Relaxed structures: Pb5SSe4

Films of Pb5SSe4 with (110) faces were cut to different thicknesses. Each has the bulk's composition, and bare surfaces. Indices refer to the conventional cell of the ordered crystal (I4/mmm). On the cubic axes of the simpler crystal in which S and Se aren't told apart, (110) is of the type {100}. The in-plane lattice was held at the bulk's, and all atoms relaxed.

The (110) surface of Pb5SSe4 (I4/mmm), 6.1 Å film, relaxed in PBEsol (Quantum ESPRESSO):
20
Lattice="6.0608 0 0 -3.0304 15.1429 0 0 0 16.0333" pbc="T T F"
Pb 3.03 0 6.649
Se 3.03 3.02 6.559
Se 0 6.031 6.56
Se 3.03 9.112 6.56
Se 0 12.123 6.559
S 0 0 6.714
Pb 0 2.961 6.658
Pb 3.03 6.06 6.657
Pb 0 9.083 6.657
Pb 3.03 12.182 6.658
S 3.03 0 9.319
Pb 0 0 9.384
Pb 3.03 2.961 9.376
Pb 0 6.06 9.376
Pb 3.03 9.083 9.376
Pb 0 12.182 9.376
Se 0 3.02 9.474
Se 3.03 6.031 9.473
Se 0 9.112 9.473
Se 3.03 12.123 9.474

The (110) surface of Pb5SSe4 (I4/mmm), 9.1 Å film, relaxed in PBEsol (Quantum ESPRESSO):
30
Lattice="6.0608 0 0 -3.0304 15.1429 0 0 0 19.0666" pbc="T T F"
Se 3.03 3.009 6.525
Se 0 6.032 6.527
Se 3.03 9.111 6.527
Se 0 12.134 6.525
Pb 0 2.938 6.592
Pb 3.03 6.07 6.593
Pb 0 9.073 6.593
Pb 3.03 12.205 6.592
S 0 0 6.654
Pb 3.03 0 6.712
Pb 0 0 9.533
S 3.03 0 9.533
Se 0 3.021 9.533
Pb 3.03 2.991 9.533
Se 3.03 6.037 9.533
Pb 0 6.054 9.533
Se 0 9.106 9.533
Pb 3.03 9.089 9.533
Se 3.03 12.122 9.533
Pb 0 12.152 9.533
S 0 0 12.412
Pb 3.03 0 12.354
Pb 0 2.938 12.475
Se 3.03 3.009 12.542
Se 0 6.032 12.54
Pb 3.03 6.07 12.474
Pb 0 9.073 12.474
Se 3.03 9.111 12.54
Se 0 12.134 12.542
Pb 3.03 12.205 12.475

The (110) surface of Pb5SSe4 (I4/mmm), 12.1 Å film, relaxed in PBEsol (Quantum ESPRESSO):
40
Lattice="6.0608 0 0 -3.0304 15.1429 0 0 0 22.0999" pbc="T T F"
Se 3.03 3.016 6.504
Se 0 6.029 6.502
Se 3.03 9.113 6.502
Se 0 12.127 6.504
Pb 0 2.956 6.602
Pb 3.03 6.059 6.597
Pb 0 9.084 6.597
Pb 3.03 12.187 6.602
S 0 0 6.711
Pb 3.03 0 6.692
S 3.03 0 9.422
Pb 3.03 2.97 9.41
Pb 0 6.063 9.401
Pb 3.03 9.08 9.401
Pb 0 12.173 9.41
Pb 0 0 9.454
Se 0 3.024 9.472
Se 3.03 6.031 9.469
Se 0 9.112 9.469
Se 3.03 12.118 9.472
Pb 3.03 0 12.646
Se 3.03 3.024 12.628
Se 0 6.031 12.631
Se 3.03 9.112 12.631
Se 0 12.118 12.628
S 0 0 12.678
Pb 0 2.97 12.69
Pb 3.03 6.063 12.698
Pb 0 9.08 12.698
Pb 3.03 12.173 12.69
Pb 0 0 15.408
S 3.03 0 15.389
Pb 3.03 2.956 15.498
Pb 0 6.059 15.503
Pb 3.03 9.084 15.503
Pb 0 12.187 15.498
Se 0 3.016 15.595
Se 3.03 6.029 15.598
Se 0 9.113 15.598
Se 3.03 12.127 15.595
